Relaxed structures: CaY5Ru4

Films of CaY5Ru4 were cut with (110) or (101) faces. Each has the bulk's composition, and bare surfaces. Indices refer to the conventional cell of the ordered crystal (P4/mmm). The in-plane lattice was held at the bulk's, and all atoms relaxed.

CaY5Ru4 (P4/mmm), relaxed in PBEsol:
{"group": "P4/mmm", "cell": {"a": 3.383, "c": 19.315}, "sites": [["Ca", "1a", 0, 0, 0], ["Ru", "2g", 0, 0, 0.2363], ["Ru", "2g", 0, 0, 0.4134], ["Y", "1d", 0.5, 0.5, 0.5], ["Y", "2h", 0.5, 0.5, 0.1573], ["Y", "2h", 0.5, 0.5, 0.3274]]}

The (110) surface of CaY5Ru4 (P4/mmm), 9.6 Å film, relaxed in r2SCAN:
40
Lattice="19.604 0 0 0 4.8426 0 0 0 20.1764" pbc="T T F"
Ca 0 2.421 5.915
Y 3.17 0 6.365
Y 16.434 0 6.365
Y 6.456 0 6.52
Y 9.802 0 6.544
Y 13.148 0 6.52
Ru 4.66 2.421 6.676
Ru 8.237 2.421 6.687
Ru 11.367 2.421 6.687
Ru 14.944 2.421 6.676
Ca 0 0 8.649
Ru 4.555 0 8.834
Ru 15.049 0 8.834
Y 2.996 2.421 8.835
Y 16.608 2.421 8.835
Ru 8.059 0 8.861
Ru 11.545 0 8.861
Y 6.365 2.421 8.912
Y 13.239 2.421 8.912
Y 9.802 2.421 8.955
Y 9.802 0 11.222
Y 2.996 0 11.342
Y 6.365 0 11.265
Y 13.239 0 11.265
Y 16.608 0 11.342
Ru 4.555 2.421 11.343
Ru 8.059 2.421 11.315
Ru 11.545 2.421 11.315
Ru 15.049 2.421 11.343
Ca 0 2.421 11.528
Ru 4.66 0 13.501
Ru 8.237 0 13.489
Ru 11.367 0 13.489
Ru 14.944 0 13.501
Y 9.802 2.421 13.633
Y 6.456 2.421 13.657
Y 13.148 2.421 13.657
Y 3.17 2.421 13.812
Y 16.434 2.421 13.812
Ca 0 0 14.262

The (110) surface of CaY5Ru4 (P4/mmm), 9.6 Å film, relaxed in PBEsol:
40
Lattice="19.3142 0 0 0 4.7842 0 0 0 20.1764" pbc="T T F"
Ca 0 2.392 5.986
Y 3.099 0 6.4
Y 16.215 0 6.4
Y 6.344 0 6.546
Y 12.97 0 6.546
Y 9.657 0 6.564
Ru 4.565 2.392 6.739
Ru 14.75 2.392 6.739
Ru 8.095 2.392 6.759
Ru 11.219 2.392 6.759
Ca 0 0 8.673
Ru 4.463 0 8.84
Ru 14.851 0 8.84
Ru 7.929 0 8.859
Ru 11.385 0 8.859
Y 2.907 2.392 8.85
Y 6.25 2.392 8.932
Y 13.064 2.392 8.932
Y 16.407 2.392 8.85
Y 9.657 2.392 8.976
Y 6.25 0 11.244
Y 9.657 0 11.2
Y 13.064 0 11.244
Y 2.907 0 11.326
Y 16.407 0 11.326
Ru 4.463 2.392 11.337
Ru 7.929 2.392 11.317
Ru 11.385 2.392 11.317
Ru 14.851 2.392 11.337
Ca 0 2.392 11.503
Ru 4.565 0 13.438
Ru 8.095 0 13.417
Ru 11.219 0 13.417
Ru 14.75 0 13.438
Y 6.344 2.392 13.631
Y 9.657 2.392 13.612
Y 12.97 2.392 13.631
Y 3.099 2.392 13.776
Y 16.215 2.392 13.776
Ca 0 0 14.19

The (101) surface of CaY5Ru4 (P4/mmm), 10.0 Å film, relaxed in r2SCAN:
30
Lattice="19.9008 0 0 0 3.4242 0 0 0 22.4197" pbc="T T F"
Y 2.609 1.712 6.658
Ca 18.906 0 7.212
Ru 11.418 0 7.39
Ru 15.555 0 7.541
Y 5.934 1.712 7.481
Y 9.303 1.712 7.827
Y 13.356 1.712 8.356
Ru 3.858 0 8.483
Ru 7.314 0 9.233
Y 16.486 1.712 9.264
Ru 10.785 0 9.728
Y 1.931 1.712 9.862
Ru 14.509 0 10.575
Y 5.243 1.712 10.743
Ca 18.716 0 11.21
Y 8.766 1.712 11.21
Y 12.289 1.712 11.676
Ru 3.023 0 11.844
Y 15.601 1.712 12.558
Ru 6.747 0 12.692
Ru 10.218 0 13.186
Y 1.046 1.712 13.156
Ru 13.674 0 13.936
Y 4.176 1.712 14.064
Y 8.229 1.712 14.593
Ru 1.977 0 14.879
Y 11.598 1.712 14.939
Ru 6.114 0 15.03
Ca 18.527 0 15.208
Y 14.923 1.712 15.762

The (101) surface of CaY5Ru4 (P4/mmm), 10.0 Å film, relaxed in PBEsol:
30
Lattice="19.6082 0 0 0 3.383 0 0 0 22.4197" pbc="T T F"
Y 2.582 1.691 6.681
Ca 18.573 0 7.262
Ru 11.267 0 7.416
Y 5.871 1.691 7.48
Ru 15.305 0 7.642
Y 9.216 1.691 7.891
Ru 3.803 0 8.488
Y 13.11 1.691 8.469
Ru 7.184 0 9.249
Y 16.26 1.691 9.33
Ru 10.625 0 9.837
Y 1.854 1.691 9.831
Ru 14.315 0 10.646
Y 5.155 1.691 10.708
Ca 18.441 0 11.21
Y 8.637 1.691 11.21
Y 12.119 1.691 11.712
Ru 2.959 0 11.774
Ru 6.649 0 12.583
Y 15.42 1.691 12.588
Y 1.014 1.691 13.089
Ru 10.09 0 13.17
Ru 13.471 0 13.932
Y 4.164 1.691 13.951
Y 8.058 1.691 14.529
Ru 1.969 0 14.778
Y 11.403 1.691 14.94
Ru 6.007 0 15.004
Ca 18.309 0 15.158
Y 14.692 1.691 15.739
